Relaxed structures: KCr4O8

The amount of Fe in KCr4O8 was varied, by putting it in place of one Cr atom in cells of 26 and 13 atoms. In each cell the atoms and the lattice relaxed.

KCr4O8 (I4/m), spin-polarized, relaxed in r2SCAN:
{"group": "I4/m", "cell": {"a": 9.745, "c": 2.937}, "sites": [["Cr", "8h", 0.1523, 0.3362, 0], ["K", "2a", 0, 0, 0], ["O", "8h", 0.0398, 0.6627, 0], ["O", "8h", 0.1541, 0.2023, 0.5]]}

KCr4O8 (I4/m), spin-polarized, relaxed in PBEsol:
{"group": "I4/m", "cell": {"a": 9.691, "c": 2.923}, "sites": [["Cr", "8h", 0.1522, 0.336, 0], ["K", "2a", 0, 0, 0], ["O", "8h", 0.0406, 0.6626, 0], ["O", "8h", 0.1534, 0.2016, 0.5]]}

KCr4O8 (I4/m), spin-polarized, relaxed in HSE06:
{"group": "I4/m", "cell": {"a": 9.742, "c": 2.933}, "sites": [["Cr", "8h", 0.1523, 0.336, 0], ["K", "2a", 0, 0, 0], ["O", "8h", 0.0381, 0.6631, 0], ["O", "8h", 0.1551, 0.2035, 0.5]]}

Fe substituting for Cr in KCr4O8 (I4/m), 12.5% Fe, spin-polarized, relaxed in PBEsol (doubtful):
26
Lattice="0.0002 0.0018 5.8206 -4.8228 -4.8241 -1.4568 4.8329 -4.8343 -1.4565" pbc="T T T"
O -1.477 -7.707 -1.461
Cr 1.608 -6.309 -1.457
O -1.551 -5.2 -1.455
Cr -1.458 -6.406 -0.011
O 0.407 -6.417 -0.003
O 2.9 -6.307 0.002
O -2.867 -3.35 -0.019
O -0.407 -3.255 -0.039
Cr 1.45 -3.241 -0.007
O -1.48 -7.71 1.45
Cr 1.604 -6.304 1.458
O -1.547 -5.219 1.452
K 4.807 -4.851 1.456
O 1.552 -4.438 1.454
Cr -1.577 -3.369 1.458
O 1.47 -1.942 1.452
Cr -1.457 -6.402 2.91
O 0.405 -6.403 2.909
O 2.911 -6.32 2.91
O -2.869 -3.35 2.935
O -0.407 -3.255 2.944
Cr 1.457 -3.241 2.912
K -4.792 -4.812 4.364
O 1.57 -4.439 4.362
Fe -1.6 -3.353 4.365
O 1.48 -1.936 4.363

Fe substituting for Cr in KCr4O8 (I4/m), 12.5% Fe, spin-polarized, relaxed in HSE06 (doubtful: the run may have ended in a false, metastable or unconverged electronic or spin state):
26
Lattice="0.0004 -0.0002 5.8656 -4.9226 -4.7889 -1.4666 4.927 -4.7919 -1.466" pbc="T T T"
O -1.495 -7.659 -1.466
Cr 1.591 -6.266 -1.466
O -1.553 -5.139 -1.465
K -4.849 -4.798 -1.469
Cr -1.478 -6.375 -0.005
O 0.358 -6.429 0.012
O 2.864 -6.278 0.002
O -2.895 -3.339 -0.028
Cr 1.506 -3.207 -0.01
O -0.437 -3.121 -0.001
O -1.502 -7.655 1.466
Cr 1.587 -6.257 1.466
O -1.584 -5.141 1.467
O 1.544 -4.461 1.469
Cr -1.59 -3.317 1.465
O 1.6 -1.918 1.464
Cr -1.469 -6.371 2.938
O 0.358 -6.416 2.921
O 2.915 -6.278 2.931
Cr 1.506 -3.206 2.944
O -0.438 -3.119 2.935
K -0.008 -0.051 2.93
O -2.897 -3.325 2.96
O 1.532 -4.439 4.398
Fe -1.634 -3.287 4.402
O 1.604 -1.907 4.402

Fe substituting for Cr in KCr4O8 (I4/m), 25% Fe, spin-polarized, relaxed in r2SCAN (doubtful: the run may have ended in a false, metastable or unconverged electronic or spin state):
13
Lattice="0 0 -2.9319 4.9157 -4.8342 -1.466 -4.8448 -4.7659 1.466" pbc="T T T"
O 0.436 -6.431 -2.932
O 2.967 -6.304 -2.932
Cr 1.485 -3.238 -2.932
K 0.029 -0.046 -2.932
O -1.464 -7.664 -1.466
Cr 1.642 -6.309 -1.466
O -1.494 -5.123 -1.466
O 1.546 -4.437 -1.466
Fe -1.59 -3.302 -1.466
O 1.548 -1.937 -1.466
Cr -1.408 -6.362 0
O -2.852 -3.347 0
O -0.419 -3.099 0

Fe substituting for Cr in KCr4O8 (I4/m), 25% Fe, spin-polarized, relaxed in PBEsol:
13
Lattice="0 0 -2.9062 4.9079 -4.8211 -1.4531 -4.8082 -4.7236 1.4531" pbc="T T T"
O 0.466 -6.414 -2.906
O 2.966 -6.238 -2.906
Cr 1.471 -3.224 -2.906
K 0.011 -0.046 -2.906
O -1.445 -7.622 -1.453
Cr 1.672 -6.282 -1.453
O -1.439 -5.127 -1.453
O 1.534 -4.411 -1.453
Fe -1.572 -3.288 -1.453
O 1.544 -1.914 -1.453
Cr -1.38 -6.318 0
O -2.819 -3.323 0
O -0.412 -3.059 0

Fe substituting for Cr in KCr4O8 (I4/m), 25% Fe, spin-polarized, relaxed in HSE06 (doubtful: the run may have ended in a false, metastable or unconverged electronic or spin state):
13
Lattice="0 0 -2.9263 4.9164 -4.7979 -1.4632 -4.8844 -4.7697 1.4632" pbc="T T T"
O 0.388 -6.434 -2.926
O 2.924 -6.276 -2.926
Cr 1.492 -3.206 -2.926
O -1.476 -7.636 -1.463
Cr 1.611 -6.258 -1.463
O -1.531 -5.121 -1.463
K -4.848 -4.803 -1.463
O 1.535 -4.453 -1.463
Fe -1.616 -3.289 -1.463
O 1.592 -1.913 -1.463
Cr -1.444 -6.35 0
O -2.864 -3.327 0
O -0.457 -3.108 0
